Relaxed structures: MoReTe4

In MoReTe4, every Te atom was replaced by S or Se. Each began in the structure of MoReTe4, and the atoms and the lattice relaxed within its symmetry.

MoReTe4 (P21/m), unstable to distortion according to a learned potential, relaxed in rev-vdW-DF2 (VASP):
{"group": "P2_1/m", "cell": {"a": 6.309, "b": 3.458, "c": 14.104, "beta": 94.7}, "sites": [["Mo", "2e", 0.1824, 0.25, 0.007], ["Re", "2e", 0.3151, 0.75, 0.5042], ["Te", "2e", 0.05, 0.25, 0.3959], ["Te", "2e", 0.1034, 0.75, 0.1475], ["Te", "2e", 0.4091, 0.75, 0.8948], ["Te", "2e", 0.4533, 0.25, 0.6438]]}

MoReS4 (P21/m), unstable to distortion according to a learned potential, relaxed in rev-vdW-DF2 (VASP):
{"group": "P2_1/m", "cell": {"a": 5.696, "b": 3.163, "c": 12.145, "beta": 96.66}, "sites": [["Mo", "2e", 0.2008, 0.25, 0.0064], ["Re", "2e", 0.3005, 0.75, 0.5025], ["S", "2e", 0.0485, 0.25, 0.3922], ["S", "2e", 0.116, 0.75, 0.1436], ["S", "2e", 0.393, 0.75, 0.8893], ["S", "2e", 0.4568, 0.25, 0.6411]]}

MoReSe4 (P21/m), unstable to distortion according to a learned potential, relaxed in r2SCAN+D3(BJ) (VASP):
{"group": "P2_1/m", "cell": {"a": 5.9, "b": 3.284, "c": 12.919, "beta": 95.45}, "sites": [["Mo", "2e", 0.1921, 0.25, 0.0063], ["Re", "2e", 0.3068, 0.75, 0.503], ["Se", "2e", 0.0531, 0.25, 0.3943], ["Se", "2e", 0.1121, 0.75, 0.1443], ["Se", "2e", 0.4002, 0.75, 0.8915], ["Se", "2e", 0.4511, 0.25, 0.641]]}

MoReSe4 (P21/m), unstable to distortion according to a learned potential, relaxed in rev-vdW-DF2 (VASP):
{"group": "P2_1/m", "cell": {"a": 5.919, "b": 3.283, "c": 12.913, "beta": 95.47}, "sites": [["Mo", "2e", 0.1924, 0.25, 0.0065], ["Re", "2e", 0.3074, 0.75, 0.5032], ["Se", "2e", 0.0516, 0.25, 0.3927], ["Se", "2e", 0.1108, 0.75, 0.1459], ["Se", "2e", 0.4007, 0.75, 0.8906], ["Se", "2e", 0.4526, 0.25, 0.6432]]}
